Relaxed structures: AlCu

Films of AlCu with (11-20) faces were cut to different thicknesses. Each has the bulk's composition, and bare surfaces. The in-plane lattice was held at the bulk's, and all atoms relaxed.

The (11-20) surface of AlCu (P-6m2), 4.1 Å film, relaxed in r2SCAN (VASP):
6
Lattice="4.0578 0 0 0 4.7545 0 0 0 15.7588" pbc="T T F"
Al 2.029 0.876 6.46
Cu 0 2.267 6.684
Al 2.029 3.278 7.879
Cu 0 4.702 7.879
Cu 0 2.267 9.075
Al 2.029 0.876 9.299

The (11-20) surface of AlCu (P-6m2), 5.5 Å film, relaxed in r2SCAN (VASP):
8
Lattice="4.0578 0 0 0 4.7545 0 0 0 17.1382" pbc="T T F"
Al 2.029 0.871 6.523
Cu 0 2.259 6.834
Al 2.029 3.268 7.788
Cu 0 4.696 7.768
Al 2.029 0.891 9.35
Cu 0 2.318 9.37
Cu 0 4.636 10.304
Al 2.029 3.249 10.616

The (11-20) surface of AlCu (P-6m2), 6.9 Å film, relaxed in r2SCAN (VASP):
10
Lattice="4.0578 0 0 0 4.7545 0 0 0 18.5175" pbc="T T F"
Al 2.029 0.86 6.479
Cu 0 2.224 6.81
Al 2.029 3.25 7.786
Cu 0 4.705 7.857
Al 2.029 0.864 9.259
Cu 0 2.418 9.259
Al 2.029 3.25 10.732
Cu 0 4.705 10.661
Cu 0 2.224 11.707
Al 2.029 0.86 12.039

The (11-20) surface of AlCu (P-6m2), 8.3 Å film, relaxed in r2SCAN (VASP):
12
Lattice="4.0578 0 0 0 4.7545 0 0 0 19.8969" pbc="T T F"
Al 2.029 0.84 6.478
Cu 0 2.175 6.887
Al 2.029 3.239 7.783
Cu 0 4.666 7.901
Al 2.029 0.886 9.237
Cu 0 2.457 9.336
Cu 0 0.08 10.561
Al 2.029 3.264 10.66
Cu 0 2.289 11.996
Al 2.029 0.862 12.114
Cu 0 4.553 13.01
Al 2.029 3.217 13.419
